Relaxed structures: TiVNi2Si4

The Ti and V atoms of TiVNi2Si4 were arranged in different patterns on the sites that they share. All patterns used one cell of 16 atoms with 4 of these sites, and the atoms and the lattice relaxed.

TiVNi2Si4 (P4/mmm), P4/mmm order with 33% unlike pairs, spin-polarized, relaxed in r2SCAN (VASP):
{"group": "P4/mmm", "cell": {"a": 3.788, "c": 6.794}, "sites": [["Ni", "1c", 0.5, 0.5, 0], ["Ni", "1d", 0.5, 0.5, 0.5], ["Si", "4i", 0, 0.5, 0.2603], ["Ti", "1a", 0, 0, 0], ["V", "1b", 0, 0, 0.5]]}

TiVNi2Si4 (P4/mmm), P4/mmm order with 33% unlike pairs, spin-polarized, relaxed in PBEsol (VASP):
{"group": "P4/mmm", "cell": {"a": 3.787, "c": 6.735}, "sites": [["Ni", "1c", 0.5, 0.5, 0], ["Ni", "1d", 0.5, 0.5, 0.5], ["Si", "4i", 0, 0.5, 0.2593], ["Ti", "1a", 0, 0, 0], ["V", "1b", 0, 0, 0.5]]}

TiVNi2Si4 (I4/mmm), relaxed in PBEsol (VASP):
{"group": "I4/mmm", "cell": {"a": 5.313, "c": 6.825}, "sites": [["Ni", "4c", 0, 0.5, 0], ["Si", "8f", 0.25, 0.25, 0.25], ["Ti", "2b", 0, 0, 0.5], ["V", "2a", 0, 0, 0]]}

TiVNi2Si4 (P4/mmm), P4/mmm order with 67% unlike pairs, relaxed in r2SCAN (VASP):
{"group": "P4/mmm", "cell": {"a": 5.312, "c": 3.434}, "sites": [["Ni", "2f", 0, 0.5, 0], ["Si", "4k", 0.2451, 0.2451, 0.5], ["Ti", "1c", 0.5, 0.5, 0], ["V", "1a", 0, 0, 0]]}

TiVNi2Si4 (P4/mmm), P4/mmm order with 67% unlike pairs, relaxed in PBEsol (VASP):
{"group": "P4/mmm", "cell": {"a": 5.318, "c": 3.406}, "sites": [["Ni", "2f", 0, 0.5, 0], ["Si", "4k", 0.2453, 0.2453, 0.5], ["Ti", "1c", 0.5, 0.5, 0], ["V", "1a", 0, 0, 0]]}
